Relaxed structures: MgScZrIr

Films of MgScZrIr with (110) faces were cut to different thicknesses. Each has the bulk's composition, and bare surfaces. The in-plane lattice was held at the bulk's, and all atoms relaxed.

MgScZrIr (F-43m), relaxed in PBEsol:
{"group": "F-43m", "cell": {"a": 6.644}, "sites": [["Ir", "4d", 0.25, 0.25, 0.75], ["Mg", "4c", 0.25, 0.25, 0.25], ["Sc", "4a", 0, 0, 0], ["Zr", "4b", 0, 0, 0.5]]}

MgScZrIr (F-43m), relaxed in r2SCAN+D3(BJ)-ATM:
{"group": "F-43m", "cell": {"a": 6.676}, "sites": [["Ir", "4d", 0.25, 0.25, 0.75], ["Mg", "4c", 0.25, 0.25, 0.25], ["Sc", "4a", 0, 0, 0], ["Zr", "4b", 0, 0, 0.5]]}

The (110) surface of MgScZrIr (F-43m), 4.7 Å film, relaxed in r2SCAN:
8
Lattice="6.6997 0 0 0 4.7374 0 0 0 15.3498" pbc="T T F"
Mg 5.059 0 6.189
Zr 0.174 2.369 6.546
Sc 3.184 2.369 6.501
Ir 1.633 0 7.019
Ir 4.983 2.369 8.33
Zr 3.524 0 8.804
Sc 6.534 0 8.848
Mg 1.709 2.369 9.161

The (110) surface of MgScZrIr (F-43m), 4.7 Å film, relaxed in PBEsol:
8
Lattice="6.6444 0 0 0 4.6983 0 0 0 15.3498" pbc="T T F"
Mg 5.046 0 6.179
Sc 3.149 2.349 6.468
Zr 0.175 2.349 6.599
Ir 1.597 0 7.01
Ir 4.919 2.349 8.34
Zr 3.497 0 8.751
Sc 6.471 0 8.882
Mg 1.724 2.349 9.17

The (110) surface of MgScZrIr (F-43m), 4.7 Å film, relaxed in r2SCAN+D3(BJ)-ATM:
8
Lattice="6.6763 0 0 0 4.7209 0 0 0 15.3498" pbc="T T F"
Mg 5.039 0 6.224
Zr 0.178 2.36 6.529
Sc 3.168 2.36 6.487
Ir 1.63 0 7.03
Ir 4.968 2.36 8.32
Zr 3.516 0 8.82
Sc 6.506 0 8.863
Mg 1.7 2.36 9.126

The (110) surface of MgScZrIr (F-43m), 9.4 Å film, relaxed in r2SCAN:
16
Lattice="6.6997 0 0 0 4.7374 0 0 0 20.0493" pbc="T T F"
Mg 5.125 0 5.41
Sc 3.248 2.369 6.413
Zr 6.664 2.369 6.628
Ir 1.586 0 6.814
Zr 3.48 0 8.654
Sc 6.676 0 8.822
Mg 1.71 2.369 8.903
Ir 5.01 2.369 8.853
Mg 5.06 0 11.147
Ir 1.66 0 11.196
Sc 3.326 2.369 11.227
Zr 0.13 2.369 11.396
Ir 4.936 2.369 13.235
Zr 3.315 0 13.421
Sc 6.598 0 13.636
Mg 1.775 2.369 14.639

The (110) surface of MgScZrIr (F-43m), 9.4 Å film, relaxed in PBEsol:
16
Lattice="6.6444 0 0 0 4.6983 0 0 0 20.0493" pbc="T T F"
Mg 5.075 0 5.471
Sc 3.214 2.349 6.441
Zr 6.613 2.349 6.654
Ir 1.573 0 6.828
Zr 3.457 0 8.659
Sc 6.619 0 8.83
Mg 1.697 2.349 8.914
Ir 4.972 2.349 8.867
Mg 5.019 0 11.135
Ir 1.65 0 11.182
Sc 3.297 2.349 11.219
Zr 0.135 2.349 11.39
Ir 4.895 2.349 13.221
Zr 3.291 0 13.395
Sc 6.537 0 13.608
Mg 1.753 2.349 14.578

The (110) surface of MgScZrIr (F-43m), 9.4 Å film, relaxed in r2SCAN+D3(BJ)-ATM:
16
Lattice="6.6763 0 0 0 4.7209 0 0 0 20.0493" pbc="T T F"
Mg 5.099 0 5.425
Sc 3.234 2.36 6.418
Zr 6.642 2.36 6.633
Ir 1.583 0 6.815
Zr 3.468 0 8.661
Sc 6.652 0 8.825
Mg 1.704 2.36 8.906
Ir 4.999 2.36 8.866
Mg 5.042 0 11.143
Ir 1.661 0 11.183
Sc 3.314 2.36 11.224
Zr 0.13 2.36 11.388
Ir 4.921 2.36 13.234
Zr 3.303 0 13.417
Sc 6.572 0 13.631
Mg 1.761 2.36 14.624

The (110) surface of MgScZrIr (F-43m), 14.1 Å film, relaxed in r2SCAN:
24
Lattice="6.6997 0 0 0 4.7374 0 0 0 24.7488" pbc="T T F"
Mg 5.986 0 4.954
Sc 2.72 2.369 5.586
Ir 1.484 0 6.671
Zr 6.41 2.369 6.797
Zr 4.079 0 7.559
Mg 2.277 2.369 8.427
Sc 0.343 0 9.004
Ir 4.988 2.369 8.974
Mg 4.505 0 10.626
Zr 6.461 2.369 11.23
Sc 2.951 2.369 11.292
Ir 1.344 0 11.477
Ir 4.694 2.369 13.271
Zr 3.112 0 13.519
Sc 6.301 0 13.457
Mg 1.156 2.369 14.123
Sc 3.693 2.369 15.745
Ir 1.638 0 15.775
Mg 5.627 0 16.321
Zr 0.729 2.369 17.19
Zr 3.06 0 17.952
Ir 4.833 2.369 18.077
Sc 6.07 0 19.163
Mg 2.637 2.369 19.795

The (110) surface of MgScZrIr (F-43m), 14.1 Å film, relaxed in PBEsol:
24
Lattice="6.6444 0 0 0 4.6983 0 0 0 24.7488" pbc="T T F"
Mg 5.871 0 4.974
Sc 2.731 2.349 5.661
Ir 1.462 0 6.678
Zr 6.378 2.349 6.789
Zr 4.052 0 7.576
Mg 2.242 2.349 8.513
Sc 0.305 0 8.989
Ir 4.982 2.349 8.964
Mg 4.439 0 10.608
Zr 6.426 2.349 11.223
Ir 1.366 0 11.448
Sc 2.935 2.349 11.353
Ir 4.689 2.349 13.301
Sc 6.258 0 13.396
Zr 3.104 0 13.526
Mg 1.117 2.349 14.141
Ir 1.66 0 15.785
Sc 3.627 2.349 15.76
Mg 5.564 0 16.236
Zr 0.73 2.349 17.173
Zr 3.055 0 17.959
Ir 4.784 2.349 18.071
Sc 6.053 0 19.088
Mg 2.549 2.349 19.774

The (110) surface of MgScZrIr (F-43m), 14.1 Å film, relaxed in r2SCAN+D3(BJ)-ATM:
24
Lattice="6.6763 0 0 0 4.7209 0 0 0 24.7488" pbc="T T F"
Mg 5.926 0 4.988
Sc 2.718 2.36 5.618
Ir 1.468 0 6.697
Zr 6.376 2.36 6.82
Zr 4.056 0 7.6
Mg 2.25 2.36 8.449
Sc 0.342 0 9.023
Ir 4.956 2.36 9.002
Mg 4.517 0 10.659
Zr 6.461 2.36 11.239
Sc 2.967 2.36 11.278
Ir 1.359 0 11.478
Ir 4.698 2.36 13.271
Zr 3.123 0 13.51
Sc 6.305 0 13.471
Mg 1.179 2.36 14.09
Ir 1.618 0 15.747
Sc 3.68 2.36 15.726
Mg 5.588 0 16.3
Zr 0.718 2.36 17.149
Zr 3.038 0 17.928
Ir 4.806 2.36 18.052
Sc 6.056 0 19.131
Mg 2.588 2.36 19.76

The (110) surface of MgScZrIr (F-43m), 18.8 Å film, relaxed in r2SCAN:
32
Lattice="6.6997 0 0 0 4.7374 0 0 0 29.4483" pbc="T T F"
Mg 6.059 0 4.915
Sc 2.812 2.369 5.576
Ir 1.553 0 6.634
Zr 6.498 2.369 6.764
Zr 4.148 0 7.527
Mg 2.337 2.369 8.429
Sc 0.433 0 8.971
Ir 5.034 2.369 8.958
Mg 4.587 0 10.556
Zr 6.543 2.369 11.154
Sc 3.138 2.369 11.252
Ir 1.443 0 11.452
Sc 6.369 0 13.448
Zr 3.149 0 13.5
Mg 1.427 2.369 13.583
Ir 4.766 2.369 13.579
Ir 1.416 0 15.869
Mg 4.777 0 15.865
Zr 6.499 2.369 15.948
Sc 3.019 2.369 16
Ir 4.793 2.369 17.996
Sc 6.488 0 18.196
Zr 3.193 0 18.294
Mg 1.237 2.369 18.893
Ir 1.684 0 20.49
Sc 3.783 2.369 20.478
Mg 5.687 0 21.02
Zr 0.798 2.369 21.921
Zr 3.149 0 22.684
Ir 4.903 2.369 22.815
Sc 6.161 0 23.872
Mg 2.71 2.369 24.534

The (110) surface of MgScZrIr (F-43m), 18.8 Å film, relaxed in PBEsol:
32
Lattice="6.6444 0 0 0 4.6983 0 0 0 29.4483" pbc="T T F"
Mg 5.926 0 4.994
Sc 2.806 2.349 5.668
Ir 1.527 0 6.688
Zr 6.442 2.349 6.814
Zr 4.109 0 7.591
Mg 2.293 2.349 8.509
Sc 0.41 0 9.006
Ir 5 2.349 9
Mg 4.556 0 10.603
Zr 6.511 2.349 11.179
Sc 3.137 2.349 11.289
Ir 1.449 0 11.465
Zr 3.13 0 13.518
Sc 6.326 0 13.452
Mg 1.429 2.349 13.591
Ir 4.75 2.349 13.591
Ir 1.428 0 15.858
Mg 4.751 0 15.858
Zr 6.452 2.349 15.93
Sc 3.003 2.349 15.997
Ir 4.771 2.349 17.983
Sc 6.459 0 18.159
Zr 3.188 0 18.269
Mg 1.234 2.349 18.845
Ir 1.678 0 20.448
Sc 3.732 2.349 20.443
Mg 5.615 0 20.939
Zr 0.786 2.349 21.857
Zr 3.119 0 22.634
Ir 4.849 2.349 22.76
Sc 6.128 0 23.781
Mg 2.604 2.349 24.454

The (110) surface of MgScZrIr (F-43m), 18.8 Å film, relaxed in r2SCAN+D3(BJ)-ATM:
32
Lattice="6.6763 0 0 0 4.7209 0 0 0 29.4483" pbc="T T F"
Mg 5.999 0 4.949
Sc 2.805 2.36 5.612
Ir 1.532 0 6.659
Zr 6.462 2.36 6.788
Zr 4.119 0 7.567
Mg 2.309 2.36 8.46
Sc 0.421 0 8.991
Ir 5.009 2.36 8.986
Mg 4.581 0 10.591
Zr 6.529 2.36 11.172
Sc 3.136 2.36 11.253
Ir 1.454 0 11.458
Zr 3.155 0 13.504
Sc 6.366 0 13.455
Mg 1.441 2.36 13.586
Ir 4.768 2.36 13.582
Ir 1.43 0 15.866
Mg 4.779 0 15.862
Zr 6.493 2.36 15.944
Sc 3.028 2.36 15.993
Ir 4.792 2.36 17.991
Sc 6.474 0 18.195
Zr 3.191 0 18.276
Mg 1.242 2.36 18.858
Ir 1.67 0 20.462
Sc 3.759 2.36 20.457
Mg 5.647 0 20.988
Zr 0.781 2.36 21.881
Zr 3.124 0 22.66
Ir 4.87 2.36 22.789
Sc 6.143 0 23.836
Mg 2.661 2.36 24.499
